Magnetic moments of Fe2SnBiO6 (R3)

The starting structure is that of InSbNi2O6 (R3), with Ni replaced by Fe, In replaced by Sn, and Sb replaced by Bi.

VASP relaxed the atoms and the lattice in PBE+U, with PBE PAW potentials (O, Fe_pv, Sn_d, Bi), a 520 eV cutoff, Gaussian smearing of 0.05 eV, U = 5.3 eV on Fe d and 5×5×5 k-points along the computed cell's own vectors. r2SCAN was run once at that geometry, with no U, from the same starting spins. The spins are collinear and spin–orbit coupling is left out, so no moment has an orbital part. An atom's moment is the part within a sphere round it, so the atoms' moments needn't add up to the cell's. In a test, such moments on V to Ni lay typically 0.2 to 0.4 μB from measured ordered moments. In a test, a search of spin orders like the one below ended with antiparallel spins for three in four known antiferromagnets, and with parallel ones for seven in eight ferromagnets.

Computing times, on virtual CPUs of a shared server
Method | k-points | Work | Runs | Total CPU time
PBE+U (VASP) | 5×5×5 | 1 cell of 10 atoms, relaxed | 12 | 3.5 h
r2SCAN (VASP) | 5×5×5 | 1 cell of 10 atoms, fixed geometry | 1 | 10 min
A total includes any relaxation, mostly from another method's geometry, and further runs for band edges, spin states, other properties or references, whose cells and meshes can differ.

The PBE+U formation energy is against the pure elements, each relaxed by the same method but with no U on Fe. It includes the fitted corrections of Wang et al. (2021) that the Materials Project uses: −0.687 eV for each O and −2.256 eV for each Fe. In a test on known compounds, such values lay typically 0.05 eV per atom from measured enthalpies, and over 0.18 in one case of ten. It doesn't show whether the crystal is stable against other compounds.

The crystal is trigonal, R3 (No. 146, hexagonal axes), with a = 5.534 Å, c = 14.310 Å. These and the sites are of the conventional cell, and the computed one has 10 atoms.

Element | Site | Position | Spin moment in PBE+U (μB) | Spin moment in r2SCAN (μB)
O | 9b | 0.0434, 0.2968, 0.0975 | 0.05 | 0.02
O | 9b | 0.6529, 0.0019, 0.2609 | 0.08 | 0.08
Fe | 3a | 0, 0, 0.9936 | 4.26 | 4.00
Fe | 3a | 0, 0, 0.4938 | −3.70 | −3.68
Sn | 3a | 0, 0, 0.2020 | 0.02 | 0.02
Bi | 3a | 0, 0, 0.7118 | 0.00 | 0.00

Property | Method and value
Net spin moment of the 10-atom cell | PBE+U gives 1.00 μB, r2SCAN gives 0.65 μB
Formation energy | PBE+U gives −1.722 eV/atom
Volume | PBE+U gives 12.65 Å³ per atom

In PBE+U the state given has antiparallel spins that don't cancel, and a gap at the computed k-points. Its spins started with sizes of 5 μB on Fe. The crystal was first relaxed from a start with parallel spins, and two other patterns of signs were then tried at that geometry. The lower lay 178 meV per atom of Fe below the first state, so it was relaxed in its turn and is the one given. The first had parallel spins, with a net moment of 9.00 μB for this cell. An order that wasn't tried may lie lower. The relaxation kept the symmetry of the atoms and their starting spins. Any distortions of under 0.02 Å were then averaged out.